Relaxed structures: Ti2SiGe

Films of Ti2SiGe with (010) faces were cut to different thicknesses. Each has the bulk's composition, and bare surfaces. Indices refer to the conventional cell of the ordered crystal (Cmmm). The in-plane lattice was held at the bulk's, and all atoms relaxed.

The (010) surface of Ti2SiGe (Cmmm), 4.3 Å film, relaxed in PBEsol (VASP):
8
Lattice="7.538 0 0 0 3.6411 0 0 0 15.162" pbc="T T F"
Ge 3.769 0 6.486
Ti 1.87 1.821 6.542
Ti 5.668 1.821 6.542
Si 0 0 6.665
Si 0 1.821 8.497
Ti 1.87 0 8.62
Ti 5.668 0 8.62
Ge 3.769 1.821 8.676

The (010) surface of Ti2SiGe (Cmmm), 6.5 Å film, relaxed in PBEsol (VASP):
12
Lattice="7.538 0 0 0 3.6411 0 0 0 17.324" pbc="T T F"
Ge 3.769 0 6.429
Ti 1.847 1.821 6.57
Ti 5.691 1.821 6.57
Si 0 0 6.711
Ti 1.892 0 8.662
Ti 5.646 0 8.662
Si 0 1.821 8.662
Ge 3.769 1.821 8.662
Si 0 0 10.613
Ti 1.847 1.821 10.754
Ti 5.691 1.821 10.754
Ge 3.769 0 10.896

The (010) surface of Ti2SiGe (Cmmm), 8.6 Å film, relaxed in PBEsol (VASP):
16
Lattice="7.538 0 0 0 3.6411 0 0 0 19.486" pbc="T T F"
Ge 3.769 0 6.403
Ti 1.843 1.821 6.503
Ti 5.695 1.821 6.503
Si 0 0 6.68
Ti 1.855 0 8.628
Ti 5.683 0 8.628
Si 0 1.821 8.632
Ge 3.769 1.821 8.594
Si 0 0 10.854
Ge 3.769 0 10.892
Ti 1.855 1.821 10.858
Ti 5.683 1.821 10.858
Si 0 1.821 12.807
Ti 1.843 0 12.983
Ti 5.695 0 12.983
Ge 3.769 1.821 13.083
